Crystal record: MnFe3PtNi3 (Cm)

The starting structure is that of NiFe (R-3m), with 1/4 of the Fe replaced by Mn and 1/4 of the Ni replaced by Pt in one ordered arrangement.

The DFT code relaxed the cell in PBEsol, with the DFT code's soft PAW datasets, plane waves to 420 eV, Gaussian smearing of 0.1 eV. That geometry also served for the hybrid HSE06. A copy was also relaxed with the machine-learned potential MACE-MPA-0.

Computing times, on virtual CPUs of a shared AMD EPYC server
Method | k-points | One run
PBEsol | 9×9×9 | 3.7 min on 2 CPUs
r2SCAN | 9×9×9 | 4.5 min on 2 CPUs
HSE06 | 7×7×7 | 3.4 min on 12 CPUs
MACE-MPA-0 | n/a | under 1 s on 1 CPU
PBEsol+DMFT (w2dynamics) | 8×8×8 | not given
One run is the wall time to compute the 8-atom cell from scratch, at fixed geometry with those k-points, plus any analysis of its bands, orbitals and charges, which differs between methods. DMFT's k-points and times are for primitive cells, which can have fewer atoms, and one run covers its bands and all the iterations of its loop.

The formation energy's elemental references include antiferromagnetic fcc Mn. HSE06 tends to make a metal's bands too wide and its moments too large, so a GGA is often nearer to measurement. Bulk MnFe3PtNi3 was computed with parallel spins. At its relaxed geometry under PBEsol, the lower of two antiparallel starts ends about 30 meV per magnetic atom lower, so the moment, gap and stability given are not the ground state's. The k-mesh alone can make changes of about 3% in the density of states, so its trend here is hardly resolved.

Method | Formation energy (eV/atom) | Spin moment per atom (μB) | Volume per atom (Å³) | Bulk modulus (GPa)
PBEsol | 0.019 | 1.47 | 11.46 | n/a
HSE06 | n/a | 2.01 | n/a | n/a
MACE-MPA-0 | −0.039 | n/a | 12.18 | 173

It has no band gap in PBEsol, and the states at the Fermi level are mainly Fe d and Ni d. It has none in HSE06 either. Dynamical mean-field theory (PBEsol+DMFT in w2dynamics; U = 6.6 eV and J = 0.82 eV on Fe d; U = 6 eV and J = 0.76 eV on Mn d; U = 8.5 eV and J = 0.93 eV on Ni d) describes the paramagnet at 600 K. Such results depend on U and J. The paramagnet is a bad metal, in which d electrons of Mn and Fe scatter too strongly to form quasiparticles, so it has no mass enhancement. It has unscreened d moments of up to 3.1 μB.

At 0 K, MACE-MPA-0 finds no imaginary vibration in a supercell of 64 atoms.

data_MnFe3PtNi3
_symmetry_space_group_name_H-M 'Cm'
_symmetry_Int_Tables_number 8
_cell_length_a 8.746
_cell_length_b 5.05
_cell_length_c 4.406
_cell_angle_alpha 90
_cell_angle_beta 109.48
_cell_angle_gamma 90
loop_
_atom_site_label
_atom_site_fract_x
_atom_site_fract_y
_atom_site_fract_z
Mn1 0.003 0 0.0078
Fe1 0.25 0.2404 0.9995
Fe2 0.4961 0 0.9923
Ni1 0.0001 0.252 0.5005
Ni2 0.2509 0 0.5014
Pt1 0.7498 0 0.4984